Crystal record: Cs3Tl2InO6 (C2/m)

This crystal was modelled from CsTlO2 (R-3m) by replacing 33.3% of the Tl by In in an ordered pattern.

Method
Our DFT code relaxed the cell in r2SCAN, with our DFT code's soft PAW datasets, plane waves to 500 eV, Gaussian smearing of 0.02 eV. That geometry also served for the hybrid HSE06 (our DFT code). A copy was also relaxed with PBEsol (our DFT code).

Computing times, on virtual CPUs of a shared AMD EPYC server
Method | k-points | One run
r2SCAN (our DFT code) | 5×5×4 | 59 s on 1 CPU
PBEsol (our DFT code) | 5×5×4 | 48 s on 1 CPU
r2SCAN+D4 (our DFT code) | 5×5×4 | 30 s on 1 CPU
HSEsol (our DFT code) | 3×3×2 | 48 s on 1 CPU
HSE06 (our DFT code) | 3×3×2 | 51 s on 1 CPU
One run is the wall time to compute the 12-atom cell from scratch, at fixed geometry with those k-points, plus any analysis of its bands, orbitals and charges, which differs between methods.

Spin-orbit coupling is left out of the properties listed below, though the crystal holds Tl.

Structure
{"space_group": "C2/m (No. 12)", "abc_angstrom": [6.072, 10.524, 7.004], "angles": [90, 106.77, 90], "sites": [["O", "8j", 0.2832, 0.3396, 0.332], ["O", "4i", 0.2647, 0, 0.3311], ["Cs", "4g", 0, 0.1674, 0], ["Cs", "2b", 0, 0.5, 0], ["In", "2c", 0, 0, 0.5], ["Tl", "4h", 0, 0.3334, 0.5]]}

Cs has 6 O at 2.98 to 3.06 Å; Tl has 6 O at 2.35 Å; In has 6 O at 2.25 Å.

Properties
Band gap (eV): r2SCAN gives 1.63, HSE06 gives 2.38, PBEsol gives 1.28
Formation energy (eV/atom): r2SCAN gives −1.245, PBEsol gives −1.167
Volume per atom (Å³): r2SCAN gives 17.86, PBEsol gives 17.50
Mean static permittivity: r2SCAN gives 15.4, PBEsol gives 16.4
Bulk modulus (GPa): PBEsol gives 83
Harmonic-mean electron mass (m_e): r2SCAN gives 0.324, PBEsol gives 0.291

In r2SCAN the gap is indirect; the valence edge is mainly O p. TM in the program VASP has no result, as it failed a test of convergence.

Stability
At 0 K, r2SCAN finds no imaginary vibration at the zone centre.